Trigonal NiCo2Pd from first principles

NiCo2Pd was built from FeCo2Pd (P3m1; itself made from Co by substitution) by replacing Fe by Ni.

Method
We optimised the atoms and lattice with plane-wave PBEsol in VASP, keeping the symmetry. We then ran the hybrid HSE06 (our DFT code) on the result.

Computing times, on virtual CPUs of a shared AMD EPYC server
Method | k-points | One run
PBEsol (VASP) | 17×17×5 | not given
rMS-RPBEl (VASP) | 17×17×5 | not given
r2SCAN (our DFT code) | 17×17×5 | 1.8 min on 2 CPUs
HSE06 (our DFT code) | 14×14×4 | 54 s on 8 CPUs
HSEsol (our DFT code) | 14×14×4 | 56 s on 8 CPUs
RPA@PBEsol (VASP) | n/a | not given
PBEsol+DMFT (w2dynamics) | 26×26×8 | not given
One run is the wall time to compute the 4-atom cell from scratch, at fixed geometry with those k-points, plus any analysis of its bands, orbitals and charges, which differs between methods. The RPA's time for a cell covers about twenty starts of its program, on the primitive cell and several k-meshes, which count as one run. DMFT's k-points and times are for primitive cells, which can have fewer atoms, and one run covers its bands and all the iterations of its loop.

In a related crystal, the magnetocrystalline anisotropy (positive for an easy axis) still moved with levels on about a quarter more k-points along each axis than its usual fine mesh. The anisotropy is the energy with the spins across an axis, as a mean over such directions, less that with them along it. Here that axis is the crystal's main axis of symmetry. It is the spin-orbit part alone, with no dipolar or shape energy, for a perfectly ordered crystal at 0 K, from the magnetic force theorem on a finer k-mesh than the one listed (in the first method, 29×29×8). In tests on 17 metals, PBEsol gave the measured sign for 16, but came within a factor of two for only 10. HSE06 tends to make a metal's bands too wide and its moments too large, so a GGA is often nearer to measurement. Bulk NiCo2Pd was computed with parallel spins. At its relaxed geometry under PBEsol, the lower of two antiparallel starts ends within 15 meV per magnetic atom, so the true order is left open.

Structure
The crystal is trigonal, P3m1 (No. 156), with a = 2.560 Å, c = 8.187 Å. Its sites are Ni 1a (0, 0, 0.483); Co 1a (0, 0, 0.018), 1b (1/3, 2/3, 0.248); Pd 1c (2/3, 1/3, 0.751).

Stability
At 0 K, PBEsol in our DFT code finds no imaginary vibration at the zone centre. In PBEsol it is unstable against its elements. The RPA's numerical error is about 5 meV per atom in a crystal with a clear gap and 15 in one without (40 in a magnetic metal), or at times three times that, so it doesn't resolve smaller differences. Its formation energies count from magnetic elements whose own energies can be 0.1 to 0.2 eV per atom off. In RPA@PBEsol (VASP), at the PBEsol geometry and so with some strain energy, this crystal's formation energy from the elements is 0.038 eV/atom.

Properties
Formation energy (eV/atom): PBEsol gives 0.071
Spin moment per atom (μB): PBEsol gives 1.07, HSE06 gives 1.20
Volume per atom (Å³): PBEsol gives 11.62
Magnetocrystalline anisotropy (positive for an easy axis), in meV/atom: PBEsol gives 0.090

It has no band gap in PBEsol, and the states at the Fermi level are mainly Co d and Ni d. It has none in HSE06 or HSEsol either. Dynamical mean-field theory (PBEsol+DMFT in w2dynamics; U = 7.3 eV and J = 0.88 eV on Co d; U = 8.5 eV and J = 0.93 eV on Ni d; U = 5.1 eV and J = 0.7 eV on Pd d) describes the paramagnet at 600 K. Such results depend on U and J. The paramagnet is a metal whose quasiparticles are damped, so its mass enhancement is rough. It has a mass enhancement of 2.5 and unscreened d moments of up to 1.1 μB.